Sb2AsTe (C2/m)

Sb2AsTe was built from Bi2AsTe (R-3m) by replacing Bi by Sb, then rearranging the As and Te atoms into a pattern of space group C2/m.

PBEsol: plane-wave DFT (VASP), gave the structure
HSE06: hybrid DFT (our DFT code), at the PBEsol geometry
mTASK: meta-GGA DFT (VASP), at the PBEsol geometry

Computing times, on virtual CPUs of a shared AMD EPYC server
Method | k-points | One run
PBEsol (VASP) | 5×5×5 | not given
mTASK (VASP) | 5×5×5 | not given
r2SCAN (our DFT code) | 5×5×5 | 80 s on 2 CPUs
HSE06 (our DFT code) | 5×5×5 | 93 s on 16 CPUs
One run is the wall time to compute the 16-atom cell from scratch, at fixed geometry with those k-points, plus any analysis of its bands, orbitals and charges, which differs between methods.

A machine-learned potential finds that this structure, once disturbed, distorts and gains at least 20 meV per atom. HSE06 tends to make a metal's bands too wide and its moments too large, so a GGA is often nearer to measurement. mTASK is a more strongly nonlocal form of the meta-GGA TASK, made for the gaps of low-dimensional materials. The density of states is a broadened average over interpolated bands, and can be 20% or more from the value at the Fermi level itself. The k-mesh alone can make changes of about 3% in the density of states, so its trend here is hardly resolved.

The crystal is monoclinic (C2/m). Its primitive cell in POSCAR format:
Sb2AsTe
1.0
8.588 0 0
-4.294 7.5264 0.0325
-4.294 -2.4801 6.703
As Te Sb
4 4 8
Direct
0 0 0
0 0 0.5
0 0.5 0.5
0.5 0 0.5
0 0.5 0
0.5 0 0
0.5 0.5 0
0.5 0.5 0.5
0.9995 0.7585 0.7406
0.9828 0.2332 0.7324
0.4996 0.7585 0.7406
0.4807 0.2313 0.73
0.5193 0.7687 0.27
0.5004 0.2415 0.2594
0.0172 0.7668 0.2676
0.0005 0.2415 0.2594

Property | Method and value
Formation energy (eV/atom) | PBEsol gives 0.042
Volume per atom (Å³) | PBEsol gives 27.12
Density of states within 0.4 eV of E_F (states/eV per atom) | PBEsol gives 0.56, HSE06 gives 0.50, mTASK gives 0.48

It has no band gap in PBEsol. It has none in HSE06 either.

At 0 K, r2SCAN in our DFT code finds it unstable, with imaginary vibration at the zone centre (down to 113i cm⁻¹). The machine-learned potential PET-MAD-S 1.6 relaxes the crystal into a higher symmetry, or very nearly so. In PBEsol another ordering, of space group R-3m, lies 29 meV/atom lower.